MgFePd6 (Cmcm)

MgFePd6 was derived from MgMnPd6 (I4mm) by replacing Mn by Fe, then rearranging the Mg and Fe atoms into a pattern of space group Cmcm.

The geometry is from r2SCAN (VASP, 450 eV cutoff) under symmetry constraints. Values from PBEsol (VASP) and the machine-learned potential PET-OMat-S follow a separate relaxation.

Computing times, on virtual CPUs of a shared AMD EPYC server
Method | k-points | One run
r2SCAN (VASP) | 6×6×6 | not given
PBEsol (VASP) | 6×6×6 | not given
PET-OMat-S | n/a | under 1 s on 1 CPU
PBEsol+DMFT (w2dynamics) | 6×6×6 | 42 min on 16 CPUs
One run is the wall time to compute the 16-atom cell from scratch, at fixed geometry with those k-points, plus any analysis of its bands, orbitals and charges, which differs between methods. DMFT's k-points and times are for primitive cells, which can have fewer atoms, and one run covers its bands and all the iterations of its loop.

Bulk MgFePd6 (Cmcm order) was computed with parallel spins. At its relaxed geometry under PBEsol, one antiparallel start ends about 30 meV per magnetic atom higher, and no other order was tried.

The crystal is orthorhombic (Cmcm). Its primitive cell in extended XYZ format, in Å:
16
Lattice="-3.9135 3.9135 0 -3.9183 -3.9183 0 1.9592 1.9592 7.7205" pbc="T T T"
Mg -1.959 -1.959 7.71
Mg -3.916 -0.002 3.839
Fe -1.957 1.957 7.71
Fe 0 0 3.839
Pd 0 0 7.717
Pd -3.916 -0.002 7.689
Pd -1.957 1.957 3.833
Pd -1.959 -1.959 3.861
Pd -3.915 1.956 1.915
Pd -3.917 -1.96 1.915
Pd -5.874 -0.004 1.915
Pd -1.958 -0.001 1.915
Pd -3.897 1.974 5.775
Pd -0.017 1.94 5.775
Pd -1.974 3.897 5.775
Pd -1.94 0.017 5.775

Property | r2SCAN | PBEsol | PET-OMat-S
Formation energy (eV/atom) | −0.309 | −0.263 | −0.287
Spin moment per atom (μB) | 0.60 | 0.55 | n/a
Volume per atom (Å³) | 14.80 | 14.40 | 15.07
Bulk modulus (GPa) | n/a | n/a | 116

It has no band gap in r2SCAN, and the states at the Fermi level are mainly Pd d. The force field EAM disagrees on the bulk modulus, giving 169 GPa. Dynamical mean-field theory (PBEsol+DMFT in w2dynamics; U = 6.6 eV and J = 0.82 eV on Fe d; U = 5.1 eV and J = 0.7 eV on Pd d) describes the paramagnet at 600 K. Such results depend on U and J. The paramagnet is a metal whose carriers scatter strongly off the large moments of Fe, so no mass enhancement is given. It has unscreened d moments of up to 2.9 μB.

At 0 K, PET-OMat-S finds no imaginary vibration in a supercell of 64 atoms. In r2SCAN another ordering, of space group Fmm2, lies 3 meV/atom lower.